Relaxed structures: Ce2YScO6

Shear strain was applied to Ce2YScO6 between [0001] and [1-100]. The strain is the decrease of the right angle between them, in hundredths of a radian. Only the atoms relaxed in the strained cells.

Ce2YScO6 (P3m1), +1.5% shear strain between [0001] and [1-100], spin-polarized, relaxed in PBEsol (VASP):
{"group": "Cm", "cell": {"a": 6.372, "b": 3.679, "c": 11.523, "beta": 90.86}, "sites": [["Ce", "2a", 0.3321, 0, 0.1039], ["Ce", "2a", 0.3323, 0, 0.6228], ["O", "2a", 0.0002, 0, 0.6921], ["O", "2a", 0.1643, 0.5, 0.9954], ["O", "2a", 0.1655, 0.5, 0.5048], ["O", "2a", 0.3335, 0, 0.3274], ["O", "2a", 0.3344, 0, 0.8415], ["O", "2a", 0.4993, 0.5, 0.1758], ["Sc", "2a", 0.0036, 0, 0.8675], ["Y", "2a", 0.0015, 0, 0.3687]]}

Ce2YScO6 (P3m1), +3% shear strain between [0001] and [1-100], spin-polarized, relaxed in PBEsol (VASP):
{"group": "Cm", "cell": {"a": 6.373, "b": 3.679, "c": 11.524, "beta": 91.72}, "sites": [["Ce", "2a", 0.3311, 0, 0.6228], ["Ce", "2a", 0.3311, 0, 0.1038], ["O", "2a", 0.0002, 0, 0.6921], ["O", "2a", 0.1624, 0.5, 0.9956], ["O", "2a", 0.1643, 0.5, 0.5049], ["O", "2a", 0.3339, 0, 0.3274], ["O", "2a", 0.3351, 0, 0.8414], ["O", "2a", 0.499, 0.5, 0.1758], ["Sc", "2a", 0.0065, 0, 0.8674], ["Y", "2a", 0.0031, 0, 0.3686]]}

Ce2YScO6 (P3m1), +4.5% shear strain between [0001] and [1-100], spin-polarized, relaxed in PBEsol (VASP):
{"group": "Cm", "cell": {"a": 6.374, "b": 3.679, "c": 11.526, "beta": 92.58}, "sites": [["Ce", "2a", 0.3297, 0, 0.6229], ["Ce", "2a", 0.3304, 0, 0.1038], ["O", "2a", 0.1609, 0.5, 0.9959], ["O", "2a", 0.1631, 0.5, 0.5051], ["O", "2a", 0.3344, 0, 0.3273], ["O", "2a", 0.3356, 0, 0.8413], ["O", "2a", 0.4991, 0.5, 0.1758], ["O", "2a", 0.4999, 0.5, 0.692], ["Sc", "2a", 0.0088, 0, 0.8673], ["Y", "2a", 0.0049, 0, 0.3686]]}
